Relaxed structures: Sn2O3

Sheets with different numbers of layers were taken from layered Sn2O3, stacked as in the bulk. Each sheet stands free in vacuum, and its atoms and in-plane lattice relaxed.

Sn2O3 (C2/m), relaxed in r2SCAN+D3(BJ) (our DFT code):
{"group": "C2/m", "cell": {"a": 14.601, "b": 3.213, "c": 7.92, "beta": 121.82}, "sites": [["O", "4i", 0.0097, 0.5, 0.2729], ["O", "4i", 0.135, 0, 0.6429], ["O", "4i", 0.1802, 0, 0.0154], ["Sn", "4i", 0.1188, 0, 0.3603], ["Sn", "4i", 0.15, 0.5, 0.8217]]}

Sn2O3 (C2/m), relaxed in r2SCAN+D3(BJ)-ATM (our DFT code):
{"group": "C2/m", "cell": {"a": 14.683, "b": 3.215, "c": 7.965, "beta": 122.09}, "sites": [["O", "4i", 0.009, 0.5, 0.275], ["O", "4i", 0.1356, 0, 0.6435], ["O", "4i", 0.1803, 0, 0.0141], ["Sn", "4i", 0.1177, 0, 0.3611], ["Sn", "4i", 0.1504, 0.5, 0.8215]]}

Sn2O3 (C2/m), relaxed in LDA (SIESTA):
{"group": "C2/m", "cell": {"a": 13.763, "b": 3.237, "c": 7.465, "beta": 118.01}, "sites": [["O", "4i", 0.0185, 0.5, 0.2361], ["O", "4i", 0.1261, 0, 0.6392], ["O", "4i", 0.1801, 0, 0.036], ["Sn", "4i", 0.1327, 0, 0.3464], ["Sn", "4i", 0.1433, 0.5, 0.8255]]}

A sheet of Sn2O3 (C2/m), 1 layer, relaxed in r2SCAN+D3(BJ) (our DFT code):
10
Lattice="3.219 0 0 -1.6095 7.423 0 0 0 18.1122" pbc="T T F"
Sn 1.609 5.23 6.582
O 0 6.216 7.506
O 0 1.232 8.037
O 1.609 3.84 8.152
Sn 1.609 0.239 8.941
Sn 0 2.997 9.172
O 1.609 6.82 9.96
O 1.609 2.004 10.075
O 0 4.443 10.607
Sn 1.609 5.429 11.53

A sheet of Sn2O3 (C2/m), 1 layer, relaxed in rVV10 (our DFT code):
10
Lattice="3.2923 0 0 -1.6462 7.5576 0 0 0 18.1122" pbc="T T F"
Sn 1.646 5.304 6.547
O 0 6.353 7.423
O 0 1.274 8.004
O 1.646 3.927 8.181
Sn 1.646 0.245 8.909
Sn 0 3.05 9.203
O 1.646 6.926 9.931
O 1.646 2.021 10.108
O 0 4.499 10.689
Sn 1.646 5.549 11.566

A sheet of Sn2O3 (C2/m), 1 layer, relaxed in r2SCAN+D3(BJ)-ATM (our DFT code):
10
Lattice="3.2202 0 0 -1.6101 7.4311 0 0 0 18.1122" pbc="T T F"
Sn 1.61 5.24 6.585
O 0 6.222 7.512
O 0 1.231 8.039
O 1.61 3.841 8.148
Sn 1.61 0.241 8.944
Sn 0 2.999 9.168
O 1.61 6.83 9.964
O 1.61 2.009 10.074
O 0 4.449 10.6
Sn 1.61 5.431 11.528

A sheet of Sn2O3 (C2/m), 1 layer, relaxed in LDA (SIESTA):
10
Lattice="3.2377 0 0 -1.6189 7.282 0 0 0 18.1122" pbc="T T F"
Sn 1.619 4.976 6.548
O 0 6.143 7.27
O 0 1.3 7.976
O 1.619 3.871 8.352
Sn 1.619 0.226 8.804
Sn 0 2.948 9.308
O 1.619 6.586 9.76
O 1.619 1.875 10.137
O 0 4.314 10.842
Sn 1.619 5.481 11.565

A sheet of Sn2O3 (C2/m), 2 layers, relaxed in r2SCAN+D3(BJ) (our DFT code):
20
Lattice="3.216 0 0 -1.608 7.4146 0 0 0 24.5908" pbc="T T F"
Sn 1.608 5.297 6.484
O 0 6.315 7.374
O 0 1.343 7.947
O 1.608 3.948 8.093
Sn 1.608 0.327 8.831
Sn 0 3.093 9.101
O 1.608 6.88 9.826
O 1.608 2.085 9.995
O 0 4.503 10.57
Sn 1.608 5.533 11.459
Sn 1.608 0.932 13.132
O 0 1.962 14.021
O 1.608 4.38 14.596
O 0 6.999 14.765
Sn 0 3.372 15.49
Sn 1.608 6.138 15.76
O 1.608 2.517 16.498
O 0 5.122 16.644
O 0 0.15 17.217
Sn 1.608 1.168 18.107

A sheet of Sn2O3 (C2/m), 2 layers, relaxed in rVV10 (our DFT code):
20
Lattice="3.2865 0 0 -1.6432 7.5423 0 0 0 24.5908" pbc="T T F"
Sn 1.643 5.265 6.524
O 0 6.373 7.332
O 0 1.325 7.991
O 1.643 3.964 8.227
Sn 1.643 0.247 8.856
Sn 0 3.069 9.23
O 1.643 6.889 9.84
O 1.643 2.007 10.121
O 0 4.453 10.772
Sn 1.643 5.575 11.592
Sn 1.643 1.001 12.998
O 0 2.123 13.819
O 1.643 4.569 14.47
O 0 7.23 14.751
Sn 0 3.507 15.361
Sn 1.643 6.329 15.735
O 1.643 2.612 16.364
O 0 5.251 16.6
O 0 0.203 17.259
Sn 1.643 1.311 18.067

A sheet of Sn2O3 (C2/m), 2 layers, relaxed in r2SCAN+D3(BJ)-ATM (our DFT code):
20
Lattice="3.218 0 0 -1.609 7.426 0 0 0 24.5908" pbc="T T F"
Sn 1.609 5.312 6.476
O 0 6.324 7.371
O 0 1.343 7.936
O 1.609 3.951 8.075
Sn 1.609 0.33 8.823
Sn 0 3.098 9.085
O 1.609 6.896 9.82
O 1.609 2.092 9.981
O 0 4.513 10.549
Sn 1.609 5.539 11.444
Sn 1.609 0.936 13.147
O 0 1.962 14.041
O 1.609 4.383 14.61
O 0 7.004 14.771
Sn 0 3.377 15.506
Sn 1.609 6.145 15.767
O 1.609 2.524 16.516
O 0 5.132 16.655
O 0 0.151 17.22
Sn 1.609 1.163 18.115

A sheet of Sn2O3 (C2/m), 2 layers, relaxed in LDA (SIESTA):
20
Lattice="3.2378 0 0 -1.6189 7.3533 0 0 0 24.5908" pbc="T T F"
Sn 1.619 5.09 6.71
O 0 6.258 7.428
O 0 1.359 8.173
O 1.619 3.935 8.497
Sn 1.619 0.252 8.987
Sn 0 3.03 9.457
O 1.619 6.686 9.916
O 1.619 1.947 10.322
O 0 4.336 11.03
Sn 1.619 5.506 11.78
Sn 1.619 0.906 12.811
O 0 2.076 13.56
O 1.619 4.465 14.269
O 0 7.078 14.675
Sn 0 3.382 15.134
Sn 1.619 6.159 15.604
O 1.619 2.476 16.093
O 0 5.052 16.418
O 0 0.154 17.163
Sn 1.619 1.321 17.881
